Relaxed structures: Si3N4

In Si3N4, one N atom in 16 (site 4 of 4) was replaced by C, O or S. All runs used one cell of 28 atoms, in which the atoms and the lattice relaxed.

C substituting for N (site 4 of 4) in Si3N4 (P31c), 1 in 16, spin-polarized, relaxed in r2SCAN (VASP):
{"group": "P3", "cell": {"a": 7.788, "c": 5.623}, "sites": [["C", "1c", "2/3", "1/3", 0.3627], ["N", "1a", 0, 0, 0.0092], ["N", "1a", 0, 0, 0.5113], ["N", "1b", "1/3", "2/3", 0.8645], ["N", "3d", 0.0008, 0.683, 0.7639], ["N", "3d", 0.0054, 0.6875, 0.2605], ["N", "3d", 0.0524, 0.3943, 0.5328], ["N", "3d", 0.389, 0.0443, 0.0308], ["Si", "3d", 0.0833, 0.5139, 0.805], ["Si", "3d", 0.0855, 0.8323, 0.5116], ["Si", "3d", 0.253, 0.1671, 0.0115], ["Si", "3d", 0.5081, 0.071, 0.304]]}

O substituting for N (site 4 of 4) in Si3N4 (P31c), 1 in 16, relaxed in r2SCAN (VASP):
{"group": "P3", "cell": {"a": 7.775, "c": 5.62}, "sites": [["N", "1b", "1/3", "2/3", 0.4885], ["N", "1b", "1/3", "2/3", 0.9884], ["N", "1c", "2/3", "1/3", 0.1447], ["N", "3d", 0.0154, 0.3521, 0.2342], ["N", "3d", 0.0202, 0.3462, 0.7319], ["N", "3d", 0.2868, 0.2747, 0.9692], ["N", "3d", 0.3736, 0.3202, 0.4665], ["O", "1a", 0, 0, 0.6504], ["Si", "3d", 0.0826, 0.503, 0.4869], ["Si", "3d", 0.169, 0.415, 0.9883], ["Si", "3d", 0.2622, 0.1602, 0.6997], ["Si", "3d", 0.4148, 0.2344, 0.1966]]}

S substituting for N (site 4 of 4) in Si3N4 (P31c), 1 in 16, spin-polarized, relaxed in r2SCAN (VASP):
{"group": "P3", "cell": {"a": 7.83, "c": 5.661}, "sites": [["N", "1b", "1/3", "2/3", 0.4924], ["N", "1b", "1/3", "2/3", 0.9934], ["N", "1c", "2/3", "1/3", 0.129], ["N", "3d", 0.0149, 0.3498, 0.2366], ["N", "3d", 0.0175, 0.3503, 0.7429], ["N", "3d", 0.291, 0.2794, 0.9771], ["N", "3d", 0.4042, 0.333, 0.4742], ["S", "1a", 0, 0, 0.5262], ["Si", "3d", 0.0808, 0.4942, 0.4902], ["Si", "3d", 0.167, 0.4135, 0.9926], ["Si", "3d", 0.281, 0.1727, 0.7035], ["Si", "3d", 0.4201, 0.2379, 0.2]]}
